Relaxed structures: Sc4RhPd3

In Sc4RhPd3, every Rh atom was replaced by Cu or Ir. Each began in the structure of Sc4RhPd3, and the atoms and the lattice relaxed within its symmetry.

Sc4RhPd3 (P4/mmm), relaxed in vdW-DF3-opt1 (Quantum ESPRESSO):
{"group": "P4/mmm", "cell": {"a": 3.222, "c": 13.233}, "sites": [["Pd", "1d", 0.5, 0.5, 0.5], ["Pd", "2h", 0.5, 0.5, 0.2474], ["Rh", "1c", 0.5, 0.5, 0], ["Sc", "2g", 0, 0, 0.1209], ["Sc", "2g", 0, 0, 0.3734]]}

Sc4RhPd3 (P4/mmm), relaxed in r2SCAN+SOC (our DFT code):
{"group": "P4/mmm", "cell": {"a": 3.245, "c": 13.32}, "sites": [["Pd", "1d", 0.5, 0.5, 0.5], ["Pd", "2h", 0.5, 0.5, 0.2472], ["Rh", "1c", 0.5, 0.5, 0], ["Sc", "2g", 0, 0, 0.1209], ["Sc", "2g", 0, 0, 0.3733]]}

Sc4CuPd3 (P4/mmm), relaxed in PBEsol (our DFT code):
{"group": "P4/mmm", "cell": {"a": 3.26, "c": 12.945}, "sites": [["Cu", "1c", 0.5, 0.5, 0], ["Pd", "1d", 0.5, 0.5, 0.5], ["Pd", "2h", 0.5, 0.5, 0.2496], ["Sc", "2g", 0, 0, 0.1224], ["Sc", "2g", 0, 0, 0.3741]]}

Sc4IrPd3 (P4/mmm), relaxed in PBEsol (our DFT code):
{"group": "P4/mmm", "cell": {"a": 3.206, "c": 13.308}, "sites": [["Ir", "1c", 0.5, 0.5, 0], ["Pd", "1d", 0.5, 0.5, 0.5], ["Pd", "2h", 0.5, 0.5, 0.2481], ["Sc", "2g", 0, 0, 0.1212], ["Sc", "2g", 0, 0, 0.3734]]}

Sc4IrPd3 (P4/mmm), relaxed in vdW-DF3-opt1 (Quantum ESPRESSO):
{"group": "P4/mmm", "cell": {"a": 3.211, "c": 13.316}, "sites": [["Ir", "1c", 0.5, 0.5, 0], ["Pd", "1d", 0.5, 0.5, 0.5], ["Pd", "2h", 0.5, 0.5, 0.2483], ["Sc", "2g", 0, 0, 0.1211], ["Sc", "2g", 0, 0, 0.3734]]}

Sc4IrPd3 (P4/mmm), relaxed in r2SCAN+SOC (our DFT code):
{"group": "P4/mmm", "cell": {"a": 3.231, "c": 13.42}, "sites": [["Ir", "1c", 0.5, 0.5, 0], ["Pd", "1d", 0.5, 0.5, 0.5], ["Pd", "2h", 0.5, 0.5, 0.248], ["Sc", "2g", 0, 0, 0.1211], ["Sc", "2g", 0, 0, 0.3734]]}
